Relaxed structures: Ag3AsSe4

In Ag3AsSe4, every As atom was replaced by P or Bi. Each began in the structure of Ag3AsSe4, and the atoms and the lattice relaxed within its symmetry.

Ag3AsSe4 (P-43m), relaxed in WC (GPAW):
{"group": "P-43m", "cell": {"a": 5.879}, "sites": [["Ag", "3c", 0, 0.5, 0.5], ["As", "1a", 0, 0, 0], ["Se", "4e", 0.2401, 0.2401, 0.2401]]}

Ag3AsSe4 (P-43m), relaxed in TPSS (VASP):
{"group": "P-43m", "cell": {"a": 5.986}, "sites": [["Ag", "3c", 0, 0.5, 0.5], ["As", "1a", 0, 0, 0], ["Se", "4e", 0.2352, 0.2352, 0.2352]]}

Ag3AsSe4 (P-43m), relaxed in LDA (SIESTA):
{"group": "P-43m", "cell": {"a": 5.869}, "sites": [["Ag", "3c", 0, 0.5, 0.5], ["As", "1a", 0, 0, 0], ["Se", "4e", 0.2437, 0.2437, 0.2437]]}

Ag3PSe4 (P-43m), relaxed in WC (GPAW):
{"group": "P-43m", "cell": {"a": 5.803}, "sites": [["Ag", "3c", 0, 0.5, 0.5], ["P", "1a", 0, 0, 0], ["Se", "4e", 0.2259, 0.2259, 0.2259]]}

Ag3PSe4 (P-43m), relaxed in TPSS (VASP):
{"group": "P-43m", "cell": {"a": 5.913}, "sites": [["Ag", "3c", 0, 0.5, 0.5], ["P", "1a", 0, 0, 0], ["Se", "4e", 0.2214, 0.2214, 0.2214]]}

Ag3PSe4 (P-43m), relaxed in LDA (SIESTA):
{"group": "P-43m", "cell": {"a": 5.784}, "sites": [["Ag", "3c", 0, 0.5, 0.5], ["P", "1a", 0, 0, 0], ["Se", "4e", 0.2281, 0.2281, 0.2281]]}

Ag3BiSe4 (P-43m), relaxed in WC (GPAW):
{"group": "P-43m", "cell": {"a": 6.03}, "sites": [["Ag", "3c", 0, 0.5, 0.5], ["Bi", "1a", 0, 0, 0], ["Se", "4e", 0.2615, 0.2615, 0.2615]]}

Ag3BiSe4 (P-43m), relaxed in TPSS (VASP):
{"group": "P-43m", "cell": {"a": 6.139}, "sites": [["Ag", "3c", 0, 0.5, 0.5], ["Bi", "1a", 0, 0, 0], ["Se", "4e", 0.2586, 0.2586, 0.2586]]}

Ag3BiSe4 (P-43m), relaxed in LDA (SIESTA):
{"group": "P-43m", "cell": {"a": 6.016}, "sites": [["Ag", "3c", 0, 0.5, 0.5], ["Bi", "1a", 0, 0, 0], ["Se", "4e", 0.2633, 0.2633, 0.2633]]}
